Relaxed structures: HfC

In HfC, every C atom was replaced by Si or Ge. Each began in the structure of HfC, and the atoms and the lattice relaxed within its symmetry.

HfSi (Fm-3m), relaxed in TM (VASP):
{"group": "Fm-3m", "cell": {"a": 5.299}, "sites": [["Hf", "4a", 0, 0, 0], ["Si", "4b", 0, 0, 0.5]]}

HfSi (Fm-3m), relaxed in MS2 (GPAW):
{"group": "Fm-3m", "cell": {"a": 5.325}, "sites": [["Hf", "4a", 0, 0, 0], ["Si", "4b", 0, 0, 0.5]]}

HfGe (Fm-3m), relaxed in LDA (ABINIT):
{"group": "Fm-3m", "cell": {"a": 5.301}, "sites": [["Ge", "4b", 0, 0, 0.5], ["Hf", "4a", 0, 0, 0]]}

HfGe (Fm-3m), relaxed in TM (VASP):
{"group": "Fm-3m", "cell": {"a": 5.371}, "sites": [["Ge", "4b", 0, 0, 0.5], ["Hf", "4a", 0, 0, 0]]}

HfGe (Fm-3m), relaxed in MS2 (GPAW):
{"group": "Fm-3m", "cell": {"a": 5.369}, "sites": [["Ge", "4b", 0, 0, 0.5], ["Hf", "4a", 0, 0, 0]]}
